Relaxed structures: Cs2ScTlCl6

In Cs2ScTlCl6, a fraction x of the Cs atoms was replaced by Rb. Every composition used one cell of 10 atoms with 2 of these sites, and the atoms and the lattice relaxed.

Rb2ScTlCl6 (Fm-3m), unstable to distortion according to a learned potential, relaxed in PBEsol (Quantum ESPRESSO):
{"group": "Fm-3m", "cell": {"a": 10.881}, "sites": [["Cl", "24e", 0, 0, 0.2264], ["Rb", "8c", 0.25, 0.25, 0.25], ["Sc", "4a", 0, 0, 0], ["Tl", "4b", 0, 0, 0.5]]}
